Crystal record: LuYOsAg (F-43m)

The starting structure is that of Lu2OsCd (Fm-3m), with Cd replaced by Ag and half of the Lu replaced by Y in one ordered arrangement.

PBEsol: plane-wave DFT (GPAW), gave the structure
PET-MAD-S 1.6: machine-learned potential, relaxed for itself

Computing times, on virtual CPUs of a shared server
Method | k-points | One run
PBEsol (GPAW) | 9×9×9 | 1.8 min on 2 CPUs
PET-MAD-S 1.6 | n/a | under 1 s on 1 CPU
One run is the wall time to compute the 4-atom cell from scratch, at fixed geometry with those k-points, plus any analysis of its bands, orbitals and charges, which differs between methods.

The density of states is a broadened average over interpolated bands, and can be 20% or more from the value at the Fermi level itself. The Fermi velocity is from interpolated bands, which at times puts it 10 to 20% too low.

The crystal is cubic (F-43m). Its primitive cell in JSON:
{"lattice_angstrom": [[0.0, 3.4159, 3.4159], [3.4159, 0.0, 3.4159], [3.4159, 3.4159, 0.0]], "species": ["Y", "Ag", "Lu", "Os"], "fractional": [[0.75, 0.75, 0.75], [0.5, 0.5, 0.5], [0.25, 0.25, 0.25], [0.0, 0.0, 0.0]]}

At 0 K, PBEsol finds no imaginary vibration at the zone centre.

Property | PBEsol | PET-MAD-S 1.6
Formation energy (eV/atom) | −0.263 | −0.307
Volume per atom (Å³) | 19.93 | 20.69
Bulk modulus (GPa) | 117 | 96
Density of states at E_F (states/eV per atom) | 0.51 | n/a
Shear modulus (GPa) | 46 | 34
Debye temperature from elasticity (K) | 243 | 213
Highest phonon at Γ (cm⁻¹) | 178 | 167
Mean Fermi velocity (10⁵ m/s) | 6.1 | n/a

It has no band gap in PBEsol. In VASP, PBEsol gives a formation energy of −0.307 eV/atom.